Relaxed structures: BaPd4B

In BaPd4B, one Pd atom in 16 (11-fold site) was replaced by Ag, Pt or Au. All runs used one cell of 24 atoms, in which the atoms and the lattice relaxed.

BaPd4B (Pnma), relaxed in HSE06:
{"group": "Pnma", "cell": {"a": 6.147, "b": 5.631, "c": 12.095}, "sites": [["B", "4c", 0.0967, 0.25, 0.5523], ["Ba", "4c", 0.1843, 0.25, 0.1635], ["Pd", "4c", 0.065, 0.75, 0.0596], ["Pd", "4c", 0.1095, 0.25, 0.7312], ["Pd", "8d", 0.1641, 0.5054, 0.419]]}

BaPd4B (Pnma), relaxed in HSE03:
{"group": "Pnma", "cell": {"a": 6.151, "b": 5.636, "c": 12.098}, "sites": [["B", "4c", 0.0969, 0.25, 0.5522], ["Ba", "4c", 0.1842, 0.25, 0.1635], ["Pd", "4c", 0.0649, 0.75, 0.0597], ["Pd", "4c", 0.1096, 0.25, 0.7312], ["Pd", "8d", 0.164, 0.5054, 0.419]]}

Ag substituting for Pd (11-fold site) in BaPd4B (Pnma), 1 in 16, relaxed in r2SCAN:
24
Lattice="0 -5.6653 0 -6.1364 0 0.0067 0.0131 0 -12.144" pbc="T T T"
B -2.474 -4.249 -11.662
Pd -0.405 -4.249 -11.397
Pd -4.042 -5.622 -11.168
Pd -4.042 -2.876 -11.168
Ba -1.083 -1.416 -10.189
Ag -2.41 -4.249 -9.226
Pd -5.468 -4.249 -8.883
Ba -4.237 -1.416 -8.021
Pd -1.017 -5.634 -7.036
Pd -1.017 -2.864 -7.036
B -5.54 -4.249 -6.684
Pd -3.453 -4.249 -6.738
B -0.599 -1.416 -5.429
Pd -2.681 -1.416 -5.334
Pd -5.122 -2.8 -5.072
Pd -5.122 -0.033 -5.072
Ba -1.922 -4.249 -4.059
Pd -0.649 -1.416 -3.25
Pd -3.739 -1.416 -2.823
Ba -5 -4.249 -1.991
Pd -2.036 -2.788 -1.018
Pd -2.036 -0.044 -1.018
Pd -5.731 -1.416 -0.728
B -3.654 -1.416 -0.643

Ag substituting for Pd (11-fold site) in BaPd4B (Pnma), 1 in 16, relaxed in PBEsol:
24
Lattice="0 -5.6017 0 -6.0733 0 0.0045 0.0087 0 -11.9936" pbc="T T T"
B -2.458 -4.201 -11.502
Pd -0.392 -4.201 -11.267
Pd -4.017 -5.565 -11.014
Pd -4.017 -2.838 -11.014
Ba -1.07 -1.4 -10.053
Ag -2.372 -4.201 -9.127
Pd -5.395 -4.201 -8.781
Ba -4.187 -1.4 -7.933
Pd -1.008 -5.575 -6.967
Pd -1.008 -2.828 -6.967
Pd -3.403 -4.201 -6.651
B -5.48 -4.201 -6.601
B -0.592 -1.4 -5.368
Pd -2.666 -1.4 -5.282
Pd -5.065 -2.772 -4.997
Pd -5.065 -0.029 -4.997
Ba -1.908 -4.201 -4.004
Pd -0.663 -1.4 -3.206
Pd -3.716 -1.4 -2.794
Ba -4.954 -4.201 -1.974
Pd -2.015 -2.762 -1.015
Pd -2.015 -0.039 -1.015
Pd -5.688 -1.4 -0.712
B -3.62 -1.4 -0.629

Ag substituting for Pd (11-fold site) in BaPd4B (Pnma), 1 in 16, relaxed in HSE06:
24
Lattice="0 -5.6612 0 -6.1377 0 0.0095 0.0186 0 -12.192" pbc="T T T"
B -2.478 -4.246 -11.72
Pd -0.416 -4.246 -11.438
Pd -4.018 -5.62 -11.22
Pd -4.018 -2.872 -11.22
Ba -1.061 -1.415 -10.25
Ag -2.401 -4.246 -9.26
Pd -5.46 -4.246 -8.9
Ba -4.228 -1.415 -8.028
Pd -1.004 -5.632 -7.057
Pd -1.004 -2.86 -7.057
Pd -3.467 -4.246 -6.763
B -5.548 -4.246 -6.707
B -0.594 -1.415 -5.442
Pd -2.668 -1.415 -5.349
Pd -5.136 -2.8 -5.094
Pd -5.136 -0.031 -5.094
Ba -1.931 -4.246 -4.087
Pd -0.654 -1.415 -3.275
Pd -3.744 -1.415 -2.82
Ba -5.01 -4.246 -1.983
Pd -2.045 -2.79 -1.02
Pd -2.045 -0.041 -1.02
Pd -5.718 -1.415 -0.733
B -3.648 -1.415 -0.654

Ag substituting for Pd (11-fold site) in BaPd4B (Pnma), 1 in 16, relaxed in HSE03:
24
Lattice="0 -5.6658 0 -6.1426 0 0.0092 0.0179 0 -12.1953" pbc="T T T"
B -2.48 -4.249 -11.724
Pd -0.417 -4.249 -11.441
Pd -4.022 -5.625 -11.222
Pd -4.022 -2.874 -11.222
Ba -1.063 -1.416 -10.253
Ag -2.402 -4.249 -9.263
Pd -5.465 -4.249 -8.903
Ba -4.231 -1.416 -8.03
Pd -1.004 -5.637 -7.059
Pd -1.004 -2.862 -7.059
Pd -3.47 -4.249 -6.765
B -5.552 -4.249 -6.709
Pd -2.67 -1.416 -5.35
B -0.595 -1.416 -5.444
Pd -5.14 -2.802 -5.095
Pd -5.14 -0.031 -5.095
Ba -1.933 -4.249 -4.089
Pd -0.655 -1.416 -3.276
Pd -3.747 -1.416 -2.822
Ba -5.014 -4.249 -1.984
Pd -2.048 -2.792 -1.021
Pd -2.048 -0.041 -1.021
Pd -5.723 -1.416 -0.734
B -3.652 -1.416 -0.653

Pt substituting for Pd (11-fold site) in BaPd4B (Pnma), 1 in 16, relaxed in r2SCAN:
24
Lattice="0 -5.642 0 -6.1472 0 0.0101 0.0198 0 -12.0405" pbc="T T T"
B -2.431 -4.232 -11.356
Pd -0.344 -4.232 -11.34
Pd -4.074 -5.615 -11.052
Pd -4.074 -2.848 -11.052
Ba -1.108 -1.411 -10.064
Pt -2.395 -4.232 -9.231
Pd -5.47 -4.232 -8.803
Ba -4.185 -1.411 -8.01
Pd -1.019 -5.605 -7.013
Pd -1.019 -2.858 -7.013
Pd -3.468 -4.232 -6.736
B -5.546 -4.232 -6.621
B -0.6 -1.411 -5.405
Pd -2.683 -1.411 -5.306
Pd -5.129 -2.785 -5.034
Pd -5.129 -0.036 -5.034
Ba -1.928 -4.232 -4.031
Pd -0.674 -1.411 -3.224
Pd -3.732 -1.411 -2.794
Ba -4.995 -4.232 -1.978
Pd -2.051 -2.791 -0.97
Pd -2.051 -0.03 -0.97
Pd -5.754 -1.411 -0.712
B -3.668 -1.411 -0.614

Pt substituting for Pd (11-fold site) in BaPd4B (Pnma), 1 in 16, relaxed in PBEsol:
24
Lattice="0 -5.5824 0 -6.0766 0 0.0088 0.0171 0 -11.9117" pbc="T T T"
B -2.408 -4.187 -11.254
Pd -0.333 -4.187 -11.226
Pd -4.032 -5.559 -10.92
Pd -4.032 -2.815 -10.92
Ba -1.095 -1.396 -9.952
Pt -2.355 -4.187 -9.127
Pd -5.389 -4.187 -8.716
Ba -4.136 -1.396 -7.928
Pd -1.011 -5.55 -6.952
Pd -1.011 -2.824 -6.952
Pd -3.415 -4.187 -6.651
B -5.484 -4.187 -6.547
B -0.593 -1.396 -5.351
Pd -2.665 -1.396 -5.258
Pd -5.068 -2.759 -4.965
Pd -5.068 -0.032 -4.965
Ba -1.911 -4.187 -3.983
Pd -0.682 -1.396 -3.183
Pd -3.708 -1.396 -2.77
Ba -4.944 -4.187 -1.962
Pd -2.024 -2.765 -0.977
Pd -2.024 -0.027 -0.977
Pd -5.7 -1.396 -0.694
B -3.625 -1.396 -0.604

Pt substituting for Pd (11-fold site) in BaPd4B (Pnma), 1 in 16, relaxed in HSE06:
24
Lattice="0 -5.6349 0 -6.151 0 0.0109 0.0213 0 -12.0618" pbc="T T T"
B -2.431 -4.226 -11.366
Pd -0.352 -4.226 -11.355
Pd -4.062 -5.611 -11.072
Pd -4.062 -2.841 -11.072
Ba -1.103 -1.409 -10.095
Pt -2.389 -4.226 -9.259
Pd -5.465 -4.226 -8.805
Ba -4.179 -1.409 -8.013
Pd -1.009 -5.6 -7.024
Pd -1.009 -2.853 -7.024
Pd -3.478 -4.226 -6.752
B -5.551 -4.226 -6.64
B -0.596 -1.409 -5.411
Pd -2.674 -1.409 -5.315
Pd -5.146 -2.784 -5.049
Pd -5.146 -0.033 -5.049
Ba -1.937 -4.226 -4.052
Pd -0.68 -1.409 -3.243
Pd -3.741 -1.409 -2.786
Ba -5.005 -4.226 -1.965
Pd -2.065 -2.79 -0.966
Pd -2.065 -0.028 -0.966
Pd -5.746 -1.409 -0.712
B -3.666 -1.409 -0.618

Pt substituting for Pd (11-fold site) in BaPd4B (Pnma), 1 in 16, relaxed in HSE03:
24
Lattice="0 -5.6395 0 -6.1559 0 0.0107 0.0209 0 -12.0646" pbc="T T T"
B -2.433 -4.23 -11.37
Pd -0.353 -4.23 -11.357
Pd -4.066 -5.616 -11.074
Pd -4.066 -2.843 -11.074
Ba -1.103 -1.41 -10.097
Pt -2.39 -4.23 -9.261
Pd -5.469 -4.23 -8.807
Ba -4.181 -1.41 -8.015
Pd -1.009 -5.604 -7.026
Pd -1.009 -2.855 -7.026
Pd -3.481 -4.23 -6.755
B -5.555 -4.23 -6.641
B -0.598 -1.41 -5.413
Pd -2.676 -1.41 -5.316
Pd -5.15 -2.787 -5.05
Pd -5.15 -0.033 -5.05
Ba -1.939 -4.23 -4.053
Pd -0.681 -1.41 -3.243
Pd -3.745 -1.41 -2.787
Ba -5.01 -4.23 -1.966
Pd -2.067 -2.792 -0.967
Pd -2.067 -0.028 -0.967
Pd -5.751 -1.41 -0.713
B -3.669 -1.41 -0.618

Au substituting for Pd (11-fold site) in BaPd4B (Pnma), 1 in 16, relaxed in r2SCAN:
24
Lattice="0 -5.6572 0 -6.1525 0 0.012 0.0236 0 -12.1088" pbc="T T T"
B -2.45 -4.243 -11.56
Pd -0.37 -4.243 -11.38
Pd -4.048 -5.622 -11.132
Pd -4.048 -2.864 -11.132
Ba -1.075 -1.414 -10.152
Au -2.413 -4.243 -9.216
Pd -5.477 -4.243 -8.846
Ba -4.221 -1.414 -8.011
Pd -1.018 -5.625 -7.026
Pd -1.018 -2.861 -7.026
Pd -3.467 -4.243 -6.726
B -5.55 -4.243 -6.65
B -0.602 -1.414 -5.425
Pd -2.687 -1.414 -5.323
Pd -5.136 -2.794 -5.056
Pd -5.136 -0.035 -5.056
Ba -1.923 -4.243 -4.042
Pd -0.659 -1.414 -3.243
Pd -3.742 -1.414 -2.813
Ba -5.004 -4.243 -1.988
Pd -2.044 -2.789 -0.998
Pd -2.044 -0.04 -0.998
Pd -5.749 -1.414 -0.722
B -3.667 -1.414 -0.638

Au substituting for Pd (11-fold site) in BaPd4B (Pnma), 1 in 16, relaxed in PBEsol:
24
Lattice="0 -5.597 0 -6.0844 0 0.0103 0.0203 0 -11.9677" pbc="T T T"
B -2.431 -4.198 -11.422
Pd -0.358 -4.198 -11.257
Pd -4.016 -5.566 -10.987
Pd -4.016 -2.829 -10.987
Ba -1.061 -1.399 -10.028
Au -2.37 -4.198 -9.117
Pd -5.397 -4.198 -8.751
Ba -4.171 -1.399 -7.924
Pd -1.008 -5.569 -6.961
Pd -1.008 -2.827 -6.961
B -5.488 -4.198 -6.573
Pd -3.414 -4.198 -6.641
B -0.595 -1.399 -5.365
Pd -2.67 -1.399 -5.272
Pd -5.075 -2.767 -4.984
Pd -5.075 -0.031 -4.984
Ba -1.908 -4.198 -3.991
Pd -0.67 -1.399 -3.199
Pd -3.718 -1.399 -2.786
Ba -4.955 -4.198 -1.97
Pd -2.02 -2.763 -1
Pd -2.02 -0.035 -1
Pd -5.699 -1.399 -0.705
B -3.627 -1.399 -0.625

Au substituting for Pd (11-fold site) in BaPd4B (Pnma), 1 in 16, relaxed in HSE06:
24
Lattice="0 -5.6532 0 -6.1509 0 0.0152 0.0297 0 -12.1465" pbc="T T T"
B -2.448 -4.24 -11.605
Pd -0.38 -4.24 -11.406
Pd -4.019 -5.619 -11.168
Pd -4.019 -2.86 -11.168
Ba -1.058 -1.413 -10.201
Au -2.399 -4.24 -9.244
Pd -5.464 -4.24 -8.855
Ba -4.209 -1.413 -8.014
Pd -1.006 -5.622 -7.045
Pd -1.006 -2.858 -7.045
Pd -3.478 -4.24 -6.751
B -5.553 -4.24 -6.669
B -0.596 -1.413 -5.437
Pd -2.673 -1.413 -5.335
Pd -5.148 -2.795 -5.075
Pd -5.148 -0.032 -5.075
Ba -1.932 -4.24 -4.068
Pd -0.662 -1.413 -3.265
Pd -3.747 -1.413 -2.808
Ba -5.013 -4.24 -1.976
Pd -2.053 -2.79 -1
Pd -2.053 -0.037 -1
Pd -5.732 -1.413 -0.721
B -3.658 -1.413 -0.646

Au substituting for Pd (11-fold site) in BaPd4B (Pnma), 1 in 16, relaxed in HSE03:
24
Lattice="0 -5.6576 0 -6.1563 0 0.0147 0.0287 0 -12.1494" pbc="T T T"
B -2.451 -4.243 -11.608
Pd -0.381 -4.243 -11.409
Pd -4.025 -5.624 -11.171
Pd -4.025 -2.863 -11.171
Ba -1.06 -1.414 -10.203
Au -2.401 -4.243 -9.247
Pd -5.47 -4.243 -8.858
Ba -4.213 -1.414 -8.016
Pd -1.006 -5.626 -7.047
Pd -1.006 -2.86 -7.047
Pd -3.481 -4.243 -6.753
B -5.557 -4.243 -6.67
B -0.598 -1.414 -5.439
Pd -2.676 -1.414 -5.336
Pd -5.152 -2.797 -5.076
Pd -5.152 -0.032 -5.076
Ba -1.934 -4.243 -4.07
Pd -0.663 -1.414 -3.266
Pd -3.751 -1.414 -2.809
Ba -5.017 -4.243 -1.977
Pd -2.055 -2.792 -1.001
Pd -2.055 -0.037 -1.001
Pd -5.738 -1.414 -0.722
B -3.663 -1.414 -0.645
